Relaxed structures: SnSiO4

In SnSiO4, every Sn atom was replaced by Hf or Pb. Each began in the structure of SnSiO4, and the atoms and the lattice relaxed within its symmetry.

SnSiO4 (P-421m), relaxed in r2SCAN (our DFT code):
{"group": "P-42_1m", "cell": {"a": 4.463, "c": 5.912}, "sites": [["O", "4e", 0.1816, 0.6816, 0.8462], ["O", "4e", 0.2035, 0.7035, 0.4015], ["Si", "2c", 0, 0.5, 0.6135], ["Sn", "2c", 0, 0.5, 0.1343]]}

SnSiO4 (P-421m), relaxed in revTPSS (VASP):
{"group": "P-42_1m", "cell": {"a": 4.494, "c": 5.973}, "sites": [["O", "4e", 0.1807, 0.6807, 0.8447], ["O", "4e", 0.2044, 0.7044, 0.4029], ["Si", "2c", 0, 0.5, 0.6126], ["Sn", "2c", 0, 0.5, 0.1347]]}

HfSiO4 (P-421m), relaxed in revTPSS (VASP):
{"group": "P-42_1m", "cell": {"a": 4.503, "c": 5.985}, "sites": [["Hf", "2c", 0, 0.5, 0.1336], ["O", "4e", 0.1816, 0.6816, 0.839], ["O", "4e", 0.2041, 0.7041, 0.3988], ["Si", "2c", 0, 0.5, 0.6115]]}

PbSiO4 (P-421m), unstable to distortion according to a learned potential, relaxed in r2SCAN (our DFT code):
{"group": "P-42_1m", "cell": {"a": 4.55, "c": 6.146}, "sites": [["O", "4e", 0.1758, 0.6758, 0.8349], ["O", "4e", 0.2056, 0.7056, 0.4111], ["Pb", "2c", 0, 0.5, 0.1368], ["Si", "2c", 0, 0.5, 0.6081]]}

PbSiO4 (P-421m), unstable to distortion according to a learned potential, relaxed in PBEsol (our DFT code):
{"group": "P-42_1m", "cell": {"a": 4.56, "c": 6.161}, "sites": [["O", "4e", 0.1755, 0.6755, 0.8348], ["O", "4e", 0.2059, 0.7059, 0.4113], ["Pb", "2c", 0, 0.5, 0.1368], ["Si", "2c", 0, 0.5, 0.608]]}

PbSiO4 (P-421m), held on the lattice of SnSiO4, relaxed in r2SCAN (our DFT code):
{"group": "P-42_1m", "cell": {"a": 4.463, "c": 5.912}, "sites": [["O", "4e", 0.1775, 0.6775, 0.8352], ["O", "4e", 0.2095, 0.7095, 0.4104], ["Pb", "2c", 0, 0.5, 0.1356], ["Si", "2c", 0, 0.5, 0.6087]]}

PbSiO4 (P-421m), held on the lattice of SnSiO4, relaxed in PBEsol (our DFT code):
{"group": "P-42_1m", "cell": {"a": 4.472, "c": 5.931}, "sites": [["O", "4e", 0.1773, 0.6773, 0.8352], ["O", "4e", 0.2097, 0.7097, 0.4107], ["Pb", "2c", 0, 0.5, 0.1356], ["Si", "2c", 0, 0.5, 0.6084]]}
